Relaxed structures: Ti4AuAg

In Ti4AuAg, every Au atom was replaced by Cu or Pt. Each began in the structure of Ti4AuAg, and the atoms and the lattice relaxed within its symmetry.

Ti4AuAg (P4/mmm), relaxed in vdW-DF3-opt1 (Quantum ESPRESSO):
{"group": "P4/mmm", "cell": {"a": 2.947, "c": 11.515}, "sites": [["Ag", "1a", 0, 0, 0], ["Au", "1d", 0.5, 0.5, 0.5], ["Ti", "2g", 0, 0, 0.3319], ["Ti", "2h", 0.5, 0.5, 0.1725]]}

Ti4AuAg (P4/mmm), relaxed in r2SCAN+SOC (our DFT code):
{"group": "P4/mmm", "cell": {"a": 2.979, "c": 11.493}, "sites": [["Ag", "1a", 0, 0, 0], ["Au", "1d", 0.5, 0.5, 0.5], ["Ti", "2g", 0, 0, 0.3339], ["Ti", "2h", 0.5, 0.5, 0.1728]]}

Ti4AuAg (P4/mmm), relaxed in HSE06 (our DFT code):
{"group": "P4/mmm", "cell": {"a": 2.983, "c": 11.467}, "sites": [["Ag", "1a", 0, 0, 0], ["Au", "1d", 0.5, 0.5, 0.5], ["Ti", "2g", 0, 0, 0.3329], ["Ti", "2h", 0.5, 0.5, 0.1741]]}

Ti4AuAg (P4/mmm), relaxed in AM05 (SIESTA):
{"group": "P4/mmm", "cell": {"a": 2.969, "c": 11.334}, "sites": [["Ag", "1a", 0, 0, 0], ["Au", "1d", 0.5, 0.5, 0.5], ["Ti", "2g", 0, 0, 0.3328], ["Ti", "2h", 0.5, 0.5, 0.1722]]}

Ti4CuAg (P4/mmm), relaxed in r2SCAN (our DFT code):
{"group": "P4/mmm", "cell": {"a": 2.933, "c": 11.255}, "sites": [["Ag", "1a", 0, 0, 0], ["Cu", "1d", 0.5, 0.5, 0.5], ["Ti", "2g", 0, 0, 0.348], ["Ti", "2h", 0.5, 0.5, 0.1814]]}

Ti4CuAg (P4/mmm), relaxed in r2SCAN+SOC (our DFT code):
{"group": "P4/mmm", "cell": {"a": 2.933, "c": 11.252}, "sites": [["Ag", "1a", 0, 0, 0], ["Cu", "1d", 0.5, 0.5, 0.5], ["Ti", "2g", 0, 0, 0.348], ["Ti", "2h", 0.5, 0.5, 0.1813]]}

Ti4CuAg (P4/mmm), relaxed in HSE06 (our DFT code):
{"group": "P4/mmm", "cell": {"a": 2.938, "c": 11.268}, "sites": [["Ag", "1a", 0, 0, 0], ["Cu", "1d", 0.5, 0.5, 0.5], ["Ti", "2g", 0, 0, 0.3449], ["Ti", "2h", 0.5, 0.5, 0.1816]]}

Ti4PtAg (P4/mmm), relaxed in PBEsol (our DFT code):
{"group": "P4/mmm", "cell": {"a": 3.06, "c": 10.369}, "sites": [["Ag", "1a", 0, 0, 0], ["Pt", "1d", 0.5, 0.5, 0.5], ["Ti", "2g", 0, 0, 0.3445], ["Ti", "2h", 0.5, 0.5, 0.1787]]}

Ti4PtAg (P4/mmm), relaxed in vdW-DF3-opt1 (Quantum ESPRESSO):
{"group": "P4/mmm", "cell": {"a": 3.065, "c": 10.386}, "sites": [["Ag", "1a", 0, 0, 0], ["Pt", "1d", 0.5, 0.5, 0.5], ["Ti", "2g", 0, 0, 0.3442], ["Ti", "2h", 0.5, 0.5, 0.179]]}

Ti4PtAg (P4/mmm), relaxed in r2SCAN+SOC (our DFT code):
{"group": "P4/mmm", "cell": {"a": 3.078, "c": 10.495}, "sites": [["Ag", "1a", 0, 0, 0], ["Pt", "1d", 0.5, 0.5, 0.5], ["Ti", "2g", 0, 0, 0.3455], ["Ti", "2h", 0.5, 0.5, 0.1794]]}

Ti4PtAg (P4/mmm), relaxed in HSE06 (our DFT code):
{"group": "P4/mmm", "cell": {"a": 3.049, "c": 10.684}, "sites": [["Ag", "1a", 0, 0, 0], ["Pt", "1d", 0.5, 0.5, 0.5], ["Ti", "2g", 0, 0, 0.3456], ["Ti", "2h", 0.5, 0.5, 0.1818]]}

Ti4PtAg (P4/mmm), relaxed in AM05 (SIESTA):
{"group": "P4/mmm", "cell": {"a": 3.074, "c": 10.306}, "sites": [["Ag", "1a", 0, 0, 0], ["Pt", "1d", 0.5, 0.5, 0.5], ["Ti", "2g", 0, 0, 0.3446], ["Ti", "2h", 0.5, 0.5, 0.1785]]}

Ti4CuAg (P4/mmm), held on the lattice of Ti4AuAg, relaxed in r2SCAN (our DFT code):
{"group": "P4/mmm", "cell": {"a": 2.976, "c": 11.537}, "sites": [["Ag", "1a", 0, 0, 0], ["Cu", "1d", 0.5, 0.5, 0.5], ["Ti", "2g", 0, 0, 0.3481], ["Ti", "2h", 0.5, 0.5, 0.1831]]}

Ti4CuAg (P4/mmm), held on the lattice of Ti4AuAg, relaxed in PBEsol (our DFT code):
{"group": "P4/mmm", "cell": {"a": 2.941, "c": 11.503}, "sites": [["Ag", "1a", 0, 0, 0], ["Cu", "1d", 0.5, 0.5, 0.5], ["Ti", "2g", 0, 0, 0.3474], ["Ti", "2h", 0.5, 0.5, 0.1825]]}

Ti4CuAg (P4/mmm), held on the lattice of Ti4AuAg, relaxed in r2SCAN+SOC (our DFT code):
{"group": "P4/mmm", "cell": {"a": 2.979, "c": 11.49}, "sites": [["Ag", "1a", 0, 0, 0], ["Cu", "1d", 0.5, 0.5, 0.5], ["Ti", "2g", 0, 0, 0.3481], ["Ti", "2h", 0.5, 0.5, 0.1828]]}

Ti4CuAg (P4/mmm), held on the lattice of Ti4AuAg, relaxed in HSE06 (our DFT code):
{"group": "P4/mmm", "cell": {"a": 2.982, "c": 11.473}, "sites": [["Ag", "1a", 0, 0, 0], ["Cu", "1d", 0.5, 0.5, 0.5], ["Ti", "2g", 0, 0, 0.3447], ["Ti", "2h", 0.5, 0.5, 0.1831]]}
